Computed properties of ZrPtGe (P63mc)

ZrPtGe was derived from ZrPtGe (F-43m) by relaxing it anew from a structure of space group P63mc.

Method
VASP relaxed the cell in r2SCAN, with PBE PAW potentials (Ge_d, Zr_sv, Pt), a 500 eV cutoff, Gaussian smearing of 0.1 eV. A copy was also relaxed with PBEsol (Quantum ESPRESSO), the machine-learned potential PET-OMat-S and TM (VASP).

Computing times, on virtual CPUs of a shared Intel Xeon server
Method | k-points | One run
r2SCAN (VASP) | 11×11×6 | not given
r2SCAN (GPAW) | 11×11×6 | 2.3 min on 4 CPUs
PBEsol (Quantum ESPRESSO) | 11×11×6 | not given
SCAN (GPAW) | 11×11×6 | 2.5 min on 6 CPUs
TM (VASP) | 11×11×6 | not given
HSE06 (VASP) | 10×10×6 | not given
HSEsol (VASP) | 10×10×6 | not given
PET-OMat-S | n/a | under 1 s on 1 CPU
One run is the wall time to compute the 6-atom cell from scratch, at fixed geometry with those k-points, plus any analysis of its bands, orbitals and charges, which differs between methods. HSE06 (VASP) takes its exact exchange from every second k-point along each axis. HSEsol (VASP) takes its exact exchange from every second k-point along each axis.

TM is Tao and Mo's meta-GGA, which comes from an expansion of the density matrix. The density of states is a broadened average over interpolated bands, and can be 20% or more from the value at the Fermi level itself.

Structure
data_ZrPtGe
_symmetry_space_group_name_H-M 'P63mc'
_symmetry_Int_Tables_number 186
_cell_length_a 4.297
_cell_length_b 4.297
_cell_length_c 6.743
_cell_angle_alpha 90
_cell_angle_beta 90
_cell_angle_gamma 120
loop_
_atom_site_label
_atom_site_fract_x
_atom_site_fract_y
_atom_site_fract_z
Ge1 0.6667 0.3333 0.2728
Zr1 0 0 0.0005
Pt1 0.3333 0.6667 0.1703

Properties
Property | r2SCAN | PBEsol | PET-OMat-S | TM
Formation energy (eV/atom) | −1.051 | −1.005 | −0.946 | −1.002
Volume per atom (Å³) | 17.97 | 17.47 | 18.19 | 17.54
Bulk modulus (GPa) | n/a | n/a | 139 | n/a
Density of states at E_F (states/eV per atom) | 0.24 | 0.26 | n/a | 0.27

It has no band gap in r2SCAN, and the states at the Fermi level are mainly Zr d and Pt d. It has none in HSE06 or HSEsol either.

Experiment
A sample of this composition has been made, with a cell that fits Pnma (Ackerbauer, 2009).

Stability
At 0 K, PET-OMat-S finds no imaginary vibration in a supercell of 48 atoms. In r2SCAN another structure, of space group F-43m, lies 84 meV/atom lower.